Crystal record: ZnAl2C (R-3m)

This crystal was derived from GaAl2C (R-3m) by replacing Ga by Zn.

We optimised the atoms and lattice with plane-wave r2SCAN in our DFT code, keeping the symmetry. We then ran the hybrid HSE06 (our DFT code) and RPA@r2SCAN (VASP) on the result. For comparison we relaxed it with PBEsol (our DFT code).

Computing times, on virtual CPUs of a shared AMD EPYC server
Method | k-points | One run
r2SCAN (our DFT code) | 14×14×14 | 47 s on 1 CPU
r2SCAN (VASP) | 14×14×14 | not given
PBEsol (our DFT code) | 14×14×14 | 34 s on 1 CPU
MS2 (VASP) | 14×14×14 | not given
HSE06 (our DFT code) | 11×11×11 | 38 s on 6 CPUs
HISS (our DFT code) | 11×11×11 | 34 s on 6 CPUs
RPA@r2SCAN (VASP) | n/a | not given
One run is the wall time to compute the 4-atom cell from scratch, at fixed geometry with those k-points, plus any analysis of its bands, orbitals and charges, which differs between methods. The RPA's time for a cell covers about twenty starts of its program, on the primitive cell and several k-meshes, which count as one run.

A machine-learned potential finds that this structure, once disturbed, distorts and gains at least 59 meV per atom. The formation energy's elemental references include diamond-cubic C. The RPA's numerical error is about 5 meV per atom in a crystal with a clear gap and 15 in one without, or at times three times that, so it doesn't resolve smaller differences. The Fermi velocity is from interpolated bands, which at times puts it 10 to 20% too low. HSE06 tends to make a metal's bands too wide and its moments too large, so a GGA is often nearer to measurement. The density of states is a broadened average over interpolated bands, and can be 20% or more from the value at the Fermi level itself.

The crystal is trigonal (R-3m). Its primitive cell in POSCAR format:
ZnAl2C
1.0
-3.0869 0 0
1.5434 -2.6733 0
1.5434 0.8911 7.0877
C Al Zn
1 2 1
Direct
0 0.5 0.5
0.2367 0.1184 0.3551
0.7633 0.8816 0.6449
0 0 0

At 0 K, PBEsol finds it unstable against strain. In r2SCAN it is unstable against its elements.

Property | r2SCAN | HSE06 | PBEsol | RPA@r2SCAN
Formation energy (eV/atom) | 0.067 | n/a | 0.132 | 0.027
Volume per atom (Å³) | 14.62 | n/a | 14.48 | n/a
Density of states at E_F (states/eV per atom) | 0.21 | 0.16 | 0.24 | n/a
Highest phonon at Γ (cm⁻¹) | n/a | n/a | 607 | n/a
Mean Fermi velocity (10⁵ m/s) | 5.9 | 6.8 | 5.9 | n/a

It has no band gap in r2SCAN. It has none in HSE06 or HISS either.